Relaxed structures: Ni2AgCu3Al2

In Ni2AgCu3Al2, every Ni atom was replaced by Co, Ir or Pt. Each began in the structure of Ni2AgCu3Al2, and the atoms and the lattice relaxed within its symmetry.

Ni2AgCu3Al2 (R3m), relaxed in PBEsol (GPAW):
{"group": "R3m", "cell": {"a": 4.108, "c": 20.322}, "sites": [["Ag", "3a", 0, 0, 0.6239], ["Al", "3a", 0, 0, 0.0055], ["Al", "3a", 0, 0, 0.4966], ["Cu", "3a", 0, 0, 0.2447], ["Cu", "3a", 0, 0, 0.376], ["Cu", "3a", 0, 0, 0.7533], ["Ni", "3a", 0, 0, 0.1258], ["Ni", "3a", 0, 0, 0.8741]]}

Ni2AgCu3Al2 (R3m), relaxed in SG4 (VASP):
{"group": "R3m", "cell": {"a": 4.106, "c": 20.305}, "sites": [["Ag", "3a", 0, 0, 0.3761], ["Al", "3a", 0, 0, 0.5034], ["Al", "3a", 0, 0, 0.9946], ["Cu", "3a", 0, 0, 0.2467], ["Cu", "3a", 0, 0, 0.6241], ["Cu", "3a", 0, 0, 0.7551], ["Ni", "3a", 0, 0, 0.1258], ["Ni", "3a", 0, 0, 0.8742]]}

Co2AgCu3Al2 (R3m), spin-polarized, unstable to distortion according to a learned potential, relaxed in PBEsol (GPAW):
{"group": "R3m", "cell": {"a": 4.105, "c": 20.222}, "sites": [["Ag", "3a", 0, 0, 0.3761], ["Al", "3a", 0, 0, 0.5032], ["Al", "3a", 0, 0, 0.9952], ["Co", "3a", 0, 0, 0.1263], ["Co", "3a", 0, 0, 0.8744], ["Cu", "3a", 0, 0, 0.247], ["Cu", "3a", 0, 0, 0.6235], ["Cu", "3a", 0, 0, 0.7545]]}

Pt2AgCu3Al2 (R3m), relaxed in PBEsol (GPAW):
{"group": "R3m", "cell": {"a": 4.243, "c": 20.879}, "sites": [["Ag", "3a", 0, 0, 0.3768], ["Al", "3a", 0, 0, 0.5031], ["Al", "3a", 0, 0, 0.9969], ["Cu", "3a", 0, 0, 0.254], ["Cu", "3a", 0, 0, 0.6231], ["Cu", "3a", 0, 0, 0.7456], ["Pt", "3a", 0, 0, 0.1259], ["Pt", "3a", 0, 0, 0.8746]]}

Pt2AgCu3Al2 (R3m), relaxed in SG4 (VASP):
{"group": "R3m", "cell": {"a": 4.237, "c": 20.842}, "sites": [["Ag", "3a", 0, 0, 0.6232], ["Al", "3a", 0, 0, 0.003], ["Al", "3a", 0, 0, 0.497], ["Cu", "3a", 0, 0, 0.2542], ["Cu", "3a", 0, 0, 0.377], ["Cu", "3a", 0, 0, 0.7461], ["Pt", "3a", 0, 0, 0.1255], ["Pt", "3a", 0, 0, 0.874]]}

Ir2AgCu3Al2 (R3m), held on the lattice of Ni2AgCu3Al2, relaxed in r2SCAN (VASP):
{"group": "R3m", "cell": {"a": 4.113, "c": 20.377}, "sites": [["Ag", "3a", 0, 0, 0.3761], ["Al", "3a", 0, 0, 0.5028], ["Al", "3a", 0, 0, 0.9976], ["Cu", "3a", 0, 0, 0.2533], ["Cu", "3a", 0, 0, 0.6223], ["Cu", "3a", 0, 0, 0.7462], ["Ir", "3a", 0, 0, 0.1256], ["Ir", "3a", 0, 0, 0.876]]}

Ir2AgCu3Al2 (R3m), held on the lattice of Ni2AgCu3Al2, relaxed in PBEsol (GPAW):
{"group": "R3m", "cell": {"a": 4.108, "c": 20.322}, "sites": [["Ag", "3a", 0, 0, 0.6235], ["Al", "3a", 0, 0, 0.0024], ["Al", "3a", 0, 0, 0.4973], ["Cu", "3a", 0, 0, 0.2538], ["Cu", "3a", 0, 0, 0.3778], ["Cu", "3a", 0, 0, 0.7466], ["Ir", "3a", 0, 0, 0.1246], ["Ir", "3a", 0, 0, 0.8741]]}
